Relaxed structures from a DFT study of Te on C's site in SiC (F-43m)

They can include metastable forms, forms that only their symmetry keeps from distorting, and reference structures, such as a clean host or a free molecule. Many lattices were held, and may come from another functional.

A supercell with the defect (31 C, 32 Si and 1 Te atoms, charge +1, net moment 1 μB), relaxed in r2SCAN:
64
Lattice="0 8.7081 0 -8.7081 0 0 0 0 8.7081" pbc="T T T"
Te -7.622 1.088 1.091
C -3.268 1.089 1.09
C -5.391 3.32 1.097
C -1.145 3.319 1.083
C -7.622 5.443 1.09
C -3.268 5.443 1.09
C -5.391 7.566 1.083
C -1.145 7.566 1.097
Si -4.339 2.185 2.183
Si -6.525 4.372 2.183
Si -2.209 4.388 2.187
Si -4.323 6.501 2.187
Si -0.007 6.517 2.183
Si -2.193 8.704 2.183
Si -0.268 2.446 2.445
Si -6.264 8.442 2.445
C -5.391 1.096 3.321
C -1.145 1.082 3.321
C -7.615 3.32 3.321
C -3.271 3.271 3.273
C -5.439 5.44 3.273
C -1.096 5.446 3.273
C -7.629 7.566 3.321
C -3.265 7.614 3.273
Si -6.525 2.185 4.37
Si -2.209 2.189 4.386
Si -4.354 4.356 4.354
Si -0.01 4.388 4.386
Si -6.522 6.501 4.386
Si -2.178 6.533 4.354
Si -4.323 8.7 4.386
Si -0.007 8.704 4.37
C -7.622 1.089 5.444
C -3.268 1.089 5.444
C -5.439 3.271 5.441
C -1.096 3.271 5.448
C -7.622 5.443 5.444
C -3.268 5.443 5.444
C -5.439 7.614 5.448
C -1.096 7.614 5.441
Si -4.323 2.189 6.499
Si -0.007 2.185 6.515
Si -6.522 4.388 6.499
Si -2.178 4.356 6.531
Si -4.354 6.533 6.531
Si -0.01 6.501 6.499
Si -6.525 8.704 6.515
Si -2.209 8.7 6.5
C -5.391 1.082 7.568
C -1.145 1.096 7.568
C -7.629 3.319 7.568
C -3.265 3.271 7.616
C -5.439 5.446 7.616
C -1.096 5.44 7.616
C -7.615 7.566 7.568
C -3.271 7.614 7.616
Si -6.264 2.446 8.441
Si -0.268 8.443 8.441
Si -2.193 2.185 8.702
Si -4.323 4.388 8.698
Si -0.007 4.372 8.702
Si -6.525 6.517 8.702
Si -2.209 6.501 8.698
Si -4.339 8.704 8.702

A supercell with the defect (107 C, 108 Si and 1 Te atoms, charge +1, net moment 1 μB), relaxed in r2SCAN:
216
Lattice="0 13.0622 0 -13.0622 0 0 0 0 13.0622" pbc="T T T"
Te -11.976 1.087 1.091
C -7.613 1.089 1.089
C -3.273 1.089 1.089
C -9.735 3.328 1.091
C -5.443 3.27 1.089
C -1.151 3.328 1.086
C -11.974 5.45 1.089
C -7.595 5.468 1.093
C -3.291 5.468 1.085
C -9.793 7.62 1.089
C -5.443 7.62 1.089
C -1.093 7.62 1.089
C -11.974 9.79 1.089
C -7.595 9.772 1.085
C -3.291 9.772 1.093
C -9.735 11.912 1.086
C -1.151 11.912 1.092
C -5.443 11.97 1.089
Si -8.68 2.183 2.183
Si -4.363 2.183 2.183
Si -10.88 4.383 2.183
Si -6.522 4.362 2.182
Si -2.23 4.407 2.187
Si -8.701 6.541 2.182
Si -4.367 6.544 2.181
Si -0.006 6.541 2.183
Si -10.88 8.7 2.183
Si -6.519 8.696 2.181
Si -2.185 8.699 2.182
Si -8.656 10.833 2.187
Si -4.364 10.878 2.182
Si -0.006 10.857 2.183
Si -6.522 13.057 2.183
Si -2.206 13.057 2.183
Si -0.273 2.45 2.45
Si -10.613 12.79 2.45
C -9.735 1.092 3.328
C -5.443 1.089 3.27
C -1.151 1.085 3.328
C -11.971 3.328 3.328
C -7.612 3.271 3.271
C -3.28 3.274 3.274
C -5.444 5.449 3.271
C -9.792 5.451 3.271
C -1.098 5.457 3.275
C -11.974 7.62 3.27
C -7.614 7.619 3.271
C -3.272 7.62 3.271
C -9.789 9.783 3.274
C -5.443 9.791 3.271
C -1.094 9.789 3.271
C -11.978 11.912 3.328
C -7.606 11.965 3.275
C -3.274 11.969 3.271
Si -10.88 2.183 4.383
Si -6.522 2.182 4.362
Si -2.23 2.188 4.407
Si -8.705 4.358 4.357
Si -4.365 4.364 4.363
Si -0.01 4.407 4.407
Si -10.881 6.541 4.362
Si -6.529 6.534 4.359
Si -2.187 6.542 4.364
Si -8.699 8.698 4.363
Si -4.356 8.707 4.359
Si -0.005 8.699 4.362
Si -10.875 10.833 4.407
Si -6.521 10.876 4.364
Si -2.181 10.882 4.358
Si -8.656 13.053 4.407
Si -4.364 13.058 4.362
Si -0.006 13.057 4.383
C -11.974 1.089 5.45
C -5.444 3.271 5.449
C -7.619 5.444 5.444
C -3.27 5.447 5.447
C -9.792 7.619 5.449
C -5.443 7.62 5.446
C -1.094 7.62 5.449
C -7.616 9.793 5.447
C -3.268 9.795 5.445
C -5.443 11.969 5.449
C -7.595 1.093 5.468
C -3.291 1.085 5.468
C -9.792 3.271 5.451
C -1.097 3.274 5.457
C -11.97 5.468 5.468
C -11.978 9.772 5.468
C -9.789 11.966 5.457
C -1.094 11.969 5.451
Si -8.701 2.182 6.54
Si -4.367 2.182 6.544
Si -0.006 2.183 6.54
Si -10.881 4.362 6.54
Si -6.529 4.36 6.533
Si -2.187 4.364 6.542
Si -8.703 6.534 6.533
Si -4.358 6.535 6.534
Si -0.004 6.544 6.544
Si -10.881 8.696 6.544
Si -6.528 8.705 6.535
Si -2.182 8.707 6.533
Si -8.699 10.876 6.542
Si -4.356 10.881 6.533
Si -0.005 10.878 6.54
Si -10.88 13.057 6.54
Si -6.519 13.058 6.544
Si -2.185 13.058 6.54
C -9.793 1.089 7.62
C -5.443 1.089 7.62
C -1.093 1.089 7.62
C -11.974 3.27 7.62
C -7.614 3.27 7.619
C -3.272 3.271 7.621
C -9.792 5.449 7.619
C -5.443 5.446 7.62
C -1.094 5.449 7.621
C -11.974 7.62 7.62
C -7.617 7.62 7.62
C -3.269 7.62 7.62
C -9.792 9.791 7.621
C -5.443 9.794 7.62
C -1.094 9.791 7.619
C -11.974 11.97 7.62
C -7.614 11.969 7.621
C -3.272 11.969 7.619
Si -10.88 2.183 8.699
Si -6.519 2.182 8.696
Si -2.185 2.182 8.699
Si -8.699 4.364 8.697
Si -4.356 4.36 8.706
Si -0.005 4.362 8.699
Si -10.881 6.544 8.696
Si -6.528 6.535 8.705
Si -2.182 6.534 8.706
Si -8.703 8.707 8.706
Si -4.358 8.705 8.705
Si -0.004 8.696 8.696
Si -10.881 10.878 8.699
Si -6.529 10.881 8.706
Si -2.187 10.876 8.697
Si -8.701 13.058 8.699
Si -4.367 13.058 8.696
Si -0.006 13.057 8.699
C -11.974 1.089 9.79
C -7.595 1.084 9.772
C -3.291 1.093 9.772
C -9.789 3.274 9.783
C -5.443 3.27 9.791
C -1.094 3.271 9.789
C -7.616 5.447 9.793
C -3.268 5.444 9.795
C -11.979 5.468 9.772
C -9.792 7.62 9.791
C -5.443 7.62 9.794
C -1.094 7.619 9.791
C -11.97 9.772 9.772
C -7.619 9.795 9.795
C -3.27 9.793 9.793
C -9.792 11.969 9.789
C -5.444 11.969 9.791
C -1.098 11.965 9.783
Si -8.655 2.187 10.832
Si -10.876 4.408 10.832
Si -0.01 10.833 10.833
Si -2.23 13.053 10.833
Si -4.363 2.182 10.878
Si -0.006 2.183 10.856
Si -6.52 4.364 10.876
Si -2.181 4.358 10.882
Si -8.699 6.542 10.876
Si -4.356 6.534 10.88
Si -0.005 6.541 10.878
Si -10.881 8.7 10.878
Si -6.529 8.707 10.88
Si -2.187 8.698 10.876
Si -8.705 10.882 10.882
Si -4.365 10.876 10.876
Si -10.88 13.057 10.856
Si -6.522 13.058 10.878
C -9.735 1.086 11.912
C -1.151 1.092 11.912
C -11.977 3.328 11.912
C -11.971 11.912 11.912
C -5.443 1.089 11.97
C -7.607 3.274 11.966
C -3.274 3.271 11.969
C -5.443 5.449 11.969
C -9.789 5.456 11.966
C -1.094 5.451 11.969
C -11.974 7.62 11.97
C -7.614 7.62 11.969
C -3.272 7.619 11.969
C -9.792 9.789 11.969
C -5.444 9.791 11.969
C -1.097 9.783 11.965
C -7.612 11.969 11.969
C -3.28 11.966 11.965
Si -10.618 2.445 12.794
Si -0.273 12.79 12.79
Si -6.522 2.183 13.057
Si -2.206 2.183 13.057
Si -8.655 4.408 13.053
Si -4.363 4.362 13.058
Si -0.006 4.383 13.057
Si -10.88 6.541 13.057
Si -6.519 6.544 13.058
Si -2.185 6.541 13.058
Si -8.701 8.7 13.058
Si -4.367 8.696 13.058
Si -0.006 8.7 13.057
Si -2.23 10.833 13.052
Si -10.88 10.857 13.057
Si -6.522 10.878 13.058
Si -8.68 13.057 13.057
Si -4.363 13.057 13.057

A supercell with the defect (31 C, 32 Si and 1 Te atoms, charge +1, net moment 1 μB), relaxed in HSE06 with r2SCAN's correction to the forces for the k-mesh:
64
Lattice="0 8.6873 0 -8.6873 0 0 0 0 8.6873" pbc="T T T"
Te -7.604 1.085 1.088
C -3.26 1.086 1.088
C -5.379 3.311 1.095
C -1.142 3.312 1.081
C -7.604 5.43 1.088
C -3.26 5.43 1.088
C -5.378 7.548 1.081
C -1.142 7.548 1.094
Si -4.329 2.18 2.178
Si -6.51 4.361 2.178
Si -2.204 4.378 2.182
Si -4.312 6.485 2.182
Si -0.006 6.503 2.178
Si -2.187 8.684 2.178
Si -0.268 2.441 2.439
Si -6.248 8.422 2.439
C -5.378 1.093 3.313
C -1.142 1.08 3.313
C -7.597 3.312 3.313
C -3.262 3.263 3.265
C -5.427 5.427 3.265
C -1.093 5.432 3.265
C -7.61 7.548 3.313
C -3.257 7.597 3.265
Si -4.344 4.346 4.344
Si -2.172 6.518 4.344
Si -6.51 2.18 4.359
Si -2.205 2.184 4.376
Si -0.01 4.378 4.376
Si -6.506 6.485 4.376
Si -4.312 8.679 4.376
Si -0.006 8.684 4.359
C -7.604 1.086 5.431
C -3.26 1.086 5.432
C -5.427 3.263 5.429
C -1.093 3.263 5.434
C -7.604 5.43 5.432
C -3.26 5.43 5.431
C -5.427 7.597 5.434
C -1.093 7.597 5.429
Si -4.312 2.184 6.484
Si -0.006 2.18 6.5
Si -2.172 4.346 6.516
Si -6.506 4.378 6.484
Si -4.344 6.518 6.516
Si -0.01 6.485 6.483
Si -6.51 8.684 6.5
Si -2.204 8.679 6.483
C -1.142 1.093 7.55
C -7.597 7.548 7.55
C -5.379 1.079 7.55
C -7.611 3.311 7.55
C -3.258 3.263 7.598
C -5.427 5.432 7.598
C -1.093 5.427 7.598
C -3.262 7.596 7.598
Si -6.249 2.441 8.42
Si -0.268 8.422 8.42
Si -2.187 2.18 8.682
Si -4.312 4.378 8.678
Si -0.006 4.361 8.682
Si -6.51 6.502 8.682
Si -2.205 6.485 8.678
Si -4.329 8.684 8.682

A supercell with the defect (31 C, 32 Si and 1 Te atoms, charge +1, net moment 1 μB), relaxed in PBEsol with r2SCAN's correction to the forces for the k-mesh:
64
Lattice="0 8.7165 0 -8.7165 0 0 0 0 8.7165" pbc="T T T"
Te -7.627 1.091 1.09
C -3.271 1.09 1.092
C -5.395 3.324 1.101
C -1.146 3.323 1.083
C -7.629 5.448 1.092
C -3.271 5.448 1.091
C -5.395 7.573 1.083
C -1.147 7.572 1.101
Si -4.344 2.187 2.185
Si -6.532 4.375 2.185
Si -2.212 4.393 2.189
Si -4.326 6.507 2.189
Si -0.006 6.524 2.185
Si -2.195 8.713 2.185
Si -0.273 2.452 2.451
Si -6.266 8.446 2.452
C -5.395 1.098 3.325
C -1.147 1.08 3.325
C -7.621 3.323 3.325
C -3.273 3.274 3.276
C -5.445 5.446 3.276
C -1.097 5.45 3.276
C -7.639 7.572 3.325
C -3.269 7.622 3.276
Si -6.532 2.187 4.373
Si -2.212 2.191 4.391
Si -4.358 4.361 4.358
Si -0.01 4.393 4.391
Si -6.528 6.507 4.391
Si -2.18 6.539 4.359
Si -4.326 8.709 4.391
Si -0.006 8.713 4.373
C -7.629 1.09 5.45
C -3.271 1.09 5.45
C -5.445 3.274 5.447
C -7.629 5.448 5.45
C -3.271 5.448 5.45
C -1.097 7.622 5.448
C -1.097 3.274 5.452
C -5.445 7.622 5.452
Si -4.326 2.191 6.505
Si -0.006 2.187 6.523
Si -6.528 4.393 6.505
Si -2.18 4.361 6.537
Si -4.358 6.539 6.537
Si -0.01 6.507 6.505
Si -6.532 8.713 6.523
Si -2.212 8.709 6.505
C -5.395 1.081 7.574
C -1.146 1.098 7.574
C -7.638 3.324 7.574
C -3.268 3.274 7.624
C -1.097 5.446 7.624
C -5.445 5.45 7.624
C -7.621 7.573 7.574
C -3.273 7.622 7.624
Si -6.263 2.456 8.441
Si -0.273 8.446 8.445
Si -2.194 2.187 8.711
Si -4.326 4.393 8.706
Si -0.006 4.375 8.711
Si -6.532 6.525 8.711
Si -2.212 6.507 8.707
Si -4.344 8.713 8.711
